Relaxed structures: Au2In

Biaxial strain was applied to Au2In in the (001) plane. Positive strain is tensile. Indices refer to the conventional cell of the ordered crystal (Amm2). On the hexagonal axes of the simpler crystal in which Au and In aren't told apart, (001) is of the type {10-10}. The atoms and the rest of the lattice relaxed, so that the only stress is the imposed one.

Au2In (Amm2), unstable to distortion according to a learned potential, relaxed in PBE (VASP):
{"group": "Amm2", "cell": {"a": 4.396, "b": 3.347, "c": 16.471}, "sites": [["Au", "2a", 0, 0, 0.1117], ["Au", "2a", 0, 0, 0.4465], ["Au", "2a", 0, 0, 0.7688], ["Au", "2b", 0.5, 0, 0.2257], ["In", "2b", 0.5, 0, 0.5663], ["In", "2b", 0.5, 0, 0.881]]}

Au2In (Amm2), -3% biaxial strain in the (001) plane, relaxed in PBE (VASP):
{"group": "Amm2", "cell": {"a": 4.264, "b": 3.246, "c": 17.421}, "sites": [["Au", "2a", 0, 0, 0.2296], ["Au", "2a", 0, 0, 0.5525], ["Au", "2a", 0, 0, 0.8836], ["Au", "2b", 0.5, 0, 0.7754], ["In", "2b", 0.5, 0, 0.1206], ["In", "2b", 0.5, 0, 0.4383]]}

Au2In (Amm2), -1.5% biaxial strain in the (001) plane, relaxed in PBE (VASP):
{"group": "Amm2", "cell": {"a": 4.33, "b": 3.296, "c": 16.907}, "sites": [["Au", "2a", 0, 0, 0.1139], ["Au", "2a", 0, 0, 0.447], ["Au", "2a", 0, 0, 0.7693], ["Au", "2b", 0.5, 0, 0.2254], ["In", "2b", 0.5, 0, 0.5642], ["In", "2b", 0.5, 0, 0.8802]]}

Au2In (Amm2), +1.5% biaxial strain in the (001) plane, relaxed in PBE (VASP):
{"group": "Amm2", "cell": {"a": 4.462, "b": 3.397, "c": 15.993}, "sites": [["Au", "2a", 0, 0, 0.2305], ["Au", "2a", 0, 0, 0.5544], ["Au", "2a", 0, 0, 0.8906], ["Au", "2b", 0.5, 0, 0.7745], ["In", "2b", 0.5, 0, 0.1181], ["In", "2b", 0.5, 0, 0.4319]]}

Au2In (Amm2), +3% biaxial strain in the (001) plane, relaxed in PBE (VASP):
{"group": "Amm2", "cell": {"a": 4.528, "b": 3.447, "c": 15.495}, "sites": [["Au", "2a", 0, 0, 0.1077], ["Au", "2a", 0, 0, 0.4443], ["Au", "2a", 0, 0, 0.771], ["Au", "2b", 0.5, 0, 0.225], ["In", "2b", 0.5, 0, 0.5691], ["In", "2b", 0.5, 0, 0.883]]}

Au2In (Amm2), +3% biaxial strain in the (001) plane, other dimensions held, relaxed in PBE (VASP):
{"group": "Amm2", "cell": {"a": 4.528, "b": 3.447, "c": 16.471}, "sites": [["Au", "2a", 0, 0, 0.1114], ["Au", "2a", 0, 0, 0.4487], ["Au", "2a", 0, 0, 0.7656], ["Au", "2b", 0.5, 0, 0.226], ["In", "2b", 0.5, 0, 0.5685], ["In", "2b", 0.5, 0, 0.8797]]}
